Hexagonal Al6SiGe from first principles

Al6SiGe was built from Ga3Ge (P63/mmc) by replacing Ga by Al, then replacing 50% of the Ge by Si in an ordered pattern.

Method
PBE: plane-wave DFT (GPAW), gave the structure
MACE-MPA-0: machine-learned potential, relaxed for itself
TPSS: meta-GGA DFT (VASP), relaxed for itself
PBE+D3(BJ): plane-wave DFT (Quantum ESPRESSO), relaxed for itself

Computing times, on virtual CPUs of a shared server
Method | k-points | One run
PBE (GPAW) | 7×7×8 | 2.3 min on 2 CPUs
PBE+D3(BJ) (Quantum ESPRESSO) | 7×7×8 | not given
TPSS (VASP) | 7×7×8 | not given
MACE-MPA-0 | n/a | under 1 s on 1 CPU
One run is the wall time to compute the 8-atom cell from scratch, at fixed geometry with those k-points, plus any analysis of its bands, orbitals and charges, which differs between methods.

The density of states is a broadened average over interpolated bands, and can be 20% or more from the value at the Fermi level itself.

Properties
Formation energy (eV/atom): PBE gives 0.119, MACE-MPA-0 gives 0.114, TPSS gives 0.107, PBE+D3(BJ) gives 0.102
Volume per atom (Å³): PBE gives 16.68, MACE-MPA-0 gives 16.25, TPSS gives 16.26, PBE+D3(BJ) gives 15.91
Bulk modulus (GPa): MACE-MPA-0 gives 64
Density of states within 0.4 eV of E_F (states/eV per atom): PBE gives 0.44, TPSS gives 0.44, PBE+D3(BJ) gives 0.44

It has no band gap in PBE, and the states at the Fermi level are mainly Al p and Al s.

Stability
At 0 K, PBE finds no imaginary vibration at the zone centre. In PBE it is unstable against its elements.

Structure
The crystal is hexagonal (P-6m2). Its primitive cell in extended XYZ format, in Å:
8
Lattice="5.6928 0 0 -2.8464 4.9301 0 0 0 4.7545" pbc="T T T"
Al 1.438 0.83 3.566
Al 4.255 0.83 3.566
Al 2.846 3.27 3.566
Al 1.43 4.112 1.189
Al -1.43 4.112 1.189
Al 0 1.636 1.189
Si 2.846 1.643 1.189
Ge 0 3.287 3.566